Relaxed structures: Mn6InGaC2

In Mn6InGaC2, every In atom was replaced by Al, Cd or Pb. Each began in the structure of Mn6InGaC2, and the atoms and the lattice relaxed within its symmetry.

Mn6AlGaC2 (P4/mmm), held on the lattice of Mn6InGaC2, spin-polarized, relaxed in PBE (VASP):
{"group": "P4/mmm", "cell": {"a": 3.855, "c": 7.853}, "sites": [["Al", "1a", 0, 0, 0], ["C", "2h", 0.5, 0.5, 0.2449], ["Ga", "1b", 0, 0, 0.5], ["Mn", "1c", 0.5, 0.5, 0], ["Mn", "1d", 0.5, 0.5, 0.5], ["Mn", "4i", 0, 0.5, 0.242]]}
